Magnetic moments of Mn2ZnGe2O7 (P-421m)

The starting structure is that of Ca2ZnSi2O7 (P-421m), with Ca replaced by Mn, and Si replaced by Ge.

Method
VASP relaxed the atoms and the lattice in PBE+U, with PBE PAW potentials (O, Mn_pv, Zn, Ge_d), a 520 eV cutoff, Gaussian smearing of 0.05 eV, U = 3.9 eV on Mn d and 3×3×5 k-points along the computed cell's own vectors. r2SCAN was run once at that geometry, with no U, from the same starting spins. The spins are collinear and spin–orbit coupling is left out, so no moment has an orbital part. An atom's moment is the part within a sphere round it, so the atoms' moments needn't add up to the cell's. In a test, such moments on V to Ni lay typically 0.2 to 0.4 μB from measured ordered moments. In a test, a search of spin orders like the one below ended with antiparallel spins for three in four known antiferromagnets, and with parallel ones for seven in eight ferromagnets.

Computing times, on virtual CPUs of a shared server
Method | k-points | Work | Runs | Total CPU time
PBE+U (VASP) | 3×3×5 | 1 cell of 24 atoms, relaxed | 6 | 1.8 h
r2SCAN (VASP) | 3×3×5 | 1 cell of 24 atoms, fixed geometry | 1 | 36 min
A total includes any relaxation, mostly from another method's geometry, and further runs for band edges, spin states, other properties or references, whose cells and meshes can differ.

A machine-learned potential finds that the relaxed structure, once disturbed, distorts and gains about 78 meV per atom or more. The PBE+U formation energy is against the pure elements, each relaxed by the same method but with no U on Mn. It includes the fitted corrections of Wang et al. (2021) that the Materials Project uses: −0.687 eV for each O and −1.668 eV for each Mn. In a test on known compounds, such values lay typically 0.05 eV per atom from measured enthalpies, and over 0.18 in one case of ten. It doesn't show whether the crystal is stable against other compounds.

Results
Net spin moment of the 24-atom cell: PBE+U gives 0.00 μB, r2SCAN gives 0.00 μB
Formation energy: PBE+U gives −1.926 eV/atom
Volume: PBE+U gives 13.34 Å³ per atom

In PBE+U the state given has antiparallel spins that cancel, and a gap at the computed k-points. Its spins started with sizes of 5 μB on Mn. The crystal was first relaxed from a start with parallel spins, and two other patterns of signs were then tried at that geometry. The lower lay 3 meV per atom of Mn below the first state, so it was relaxed in its turn and is the one given. The first had parallel spins, with a net moment of 20.00 μB for this cell. So small a difference leaves the true order open. The relaxation kept the symmetry of the atoms and their starting spins. Any distortions of under 0.02 Å were then averaged out.

Structure
The crystal is tetragonal (P-421m). Its 24-atom cell in extended XYZ format, in Å:
24
Lattice="7.9225 0 0 0 7.9225 0 0 0 5.1017" pbc="T T T"
O 5.279 3.235 3.838
O 2.644 4.688 3.838
O 3.235 2.644 1.264
O 4.688 5.279 1.264
O 7.196 1.318 3.838
O 6.605 7.196 1.264
O 1.318 0.727 1.264
O 0.727 6.605 3.838
O 6.72 2.759 1.348
O 5.164 6.72 3.754
O 3.961 0 1.164
O 0 3.961 3.937
O 1.203 5.164 1.348
O 2.759 1.203 3.754
Mn 1.454 2.507 2.63
Mn 2.507 6.469 2.472
Mn 5.415 1.454 2.472
Mn 6.469 5.415 2.63
Zn 0 0 0
Zn 3.961 3.961 0
Ge 1.173 5.134 4.719
Ge 2.788 1.173 0.382
Ge 6.749 2.788 4.719
Ge 5.134 6.749 0.382

Spin moments in μB, in the same order of atoms:
PBE+U: −0.01 −0.01 0.01 0.01 −0.01 0.01 0.01 −0.01 −0.01 0.01 0.00 0.00 −0.01 0.01 4.66 −4.66 −4.66 4.66 0.00 0.00 −0.01 0.01 −0.01 0.01
r2SCAN: −0.01 −0.01 0.01 0.01 −0.01 0.01 0.01 −0.01 −0.02 0.02 −0.01 0.01 −0.02 0.02 4.59 −4.59 −4.59 4.59 0.00 0.00 −0.01 0.01 −0.01 0.01